Computed properties of Cd2Si2P3Sb (C2)

Cd2Si2P3Sb was derived from Cd2Sn2P3Sb (C2) by replacing Sn by Si.

Structure relaxed by r2SCAN in our DFT code. Relaxed separately: the hybrid HSE06 (our DFT code) and PBEsol (our DFT code).

Computing times, on virtual CPUs of a shared AMD EPYC server
Method | k-points | One run
r2SCAN (our DFT code) | 7×7×7 | 4 min on 1 CPU
PBEsol (our DFT code) | 7×7×7 | 2.2 min on 1 CPU
r2SCAN+rVV10 (our DFT code) | 7×7×7 | 2.4 min on 1 CPU
TASK (VASP) | 7×7×7 | not given
HSE06 (our DFT code) | 7×7×7 | 4.3 min on 8 CPUs
One run is the wall time to compute the 8-atom cell from scratch, at fixed geometry with those k-points, plus any analysis of its bands, orbitals and charges, which differs between methods.

Spin-orbit coupling is left out of the properties listed below, though the crystal holds Sb. The formation energy's elemental references include orthorhombic P.

data_Cd2Si2P3Sb
_symmetry_space_group_name_H-M 'C2'
_symmetry_Int_Tables_number 5
_cell_length_a 12.177
_cell_length_b 5.809
_cell_length_c 5.923
_cell_angle_alpha 90
_cell_angle_beta 117.39
_cell_angle_gamma 90
loop_
_atom_site_label
_atom_site_fract_x
_atom_site_fract_y
_atom_site_fract_z
P1 0 0.7304 0.5
P2 0.2505 0.2761 0.7025
Cd1 0.3654 0.4975 0.1349
Si1 0.3683 0.0348 0.6026
Sb1 0 0.3026 0

Cd has 3 P at 2.55 to 2.62 and 1 Sb at 2.77 Å; Si has 3 P at 2.27 to 2.28 and 1 Sb at 2.54 Å.

Band gap (eV): r2SCAN gives 1.12, HSE06 gives 1.49, PBEsol gives 0.76
Formation energy (eV/atom): r2SCAN gives −0.178, HSE06 gives −0.173, PBEsol gives −0.105
Volume per atom (Å³): r2SCAN gives 23.25, HSE06 gives 23.23, PBEsol gives 22.84
Harmonic-mean electron mass (m_e): r2SCAN gives 0.234, HSE06 gives 0.236
Harmonic-mean hole mass (m_e): r2SCAN gives 0.22, HSE06 gives 0.22

In r2SCAN the gap is direct; the valence edge is mainly P p and Sb p.

At 0 K, r2SCAN finds no imaginary vibration at the zone centre.